Computed properties of Hf4CO (Imma)

This crystal was built from Hf4CN (I41md) by replacing N by O, then rearranging the C and O atoms into a pattern of space group Cmmm, then relaxing it anew from a structure of space group Imma.

How was it computed?
Structure relaxed by r2SCAN in our DFT code. Relaxed separately: the hybrid HSE06 (our DFT code) and PBEsol (our DFT code).

Computing times, on virtual CPUs of a shared AMD EPYC server
Method | k-points | One run
r2SCAN (our DFT code) | 6×6×6 | 2.2 min on 1 CPU
r2SCAN (VASP) | 6×6×6 | not given
PBEsol (our DFT code) | 6×6×6 | 95 s on 1 CPU
MS-B86bl (VASP) | 6×6×6 | not given
r2SCAN (our DFT code, second run) | 6×6×6 | 2.5 min on 2 CPUs
HSE06 (our DFT code) | 6×6×6 | 4.1 min on 12 CPUs
One run is the wall time to compute the 12-atom cell from scratch, at fixed geometry with those k-points, plus any analysis of its bands, orbitals and charges, which differs between methods.

The formation energy's elemental references include diamond-cubic C. HSE06 tends to make a metal's bands too wide and its moments too large, so a GGA is often nearer to measurement. The density of states is a broadened average over interpolated bands, and can be 20% or more from the value at the Fermi level itself.

Where are the atoms?
The crystal is orthorhombic (Imma). Its primitive cell in fractional coordinates:
a, b, c = 6.311, 6.311, 6.311 Å; α, β, γ = 115.15°, 115.21°, 98.58°
C 0 0 0
C 0.5 0 0.5
O 0.5 0.5 0.5
O 0.5 0 0
Hf 0.2826 0.2693 0.0133
Hf 0.7174 0.7307 0.9867
Hf 0.756 0.2693 0.4867
Hf 0.244 0.7307 0.5133
Hf 0.2319 0.2094 0.4775
Hf 0.7681 0.7906 0.5225
Hf 0.2319 0.7543 0.0225
Hf 0.7681 0.2457 0.9775

What is known of its stability?
In r2SCAN another structure, of space group I41md, lies 73 meV/atom lower.

What does the calculation predict?
Formation energy (eV/atom): r2SCAN gives −1.236, HSE06 gives −1.156, PBEsol gives −1.184
Volume per atom (Å³): r2SCAN gives 15.70, HSE06 gives 15.79, PBEsol gives 15.36
Density of states within 0.4 eV of E_F (states/eV per atom): r2SCAN gives 0.56, HSE06 gives 0.46, PBEsol gives 0.61

It has no band gap in r2SCAN, and the states at the Fermi level are mainly Hf d. It has none in HSE06 either. The machine-learned potential SevenNet-0 has no result, as it relaxes the crystal to another structure.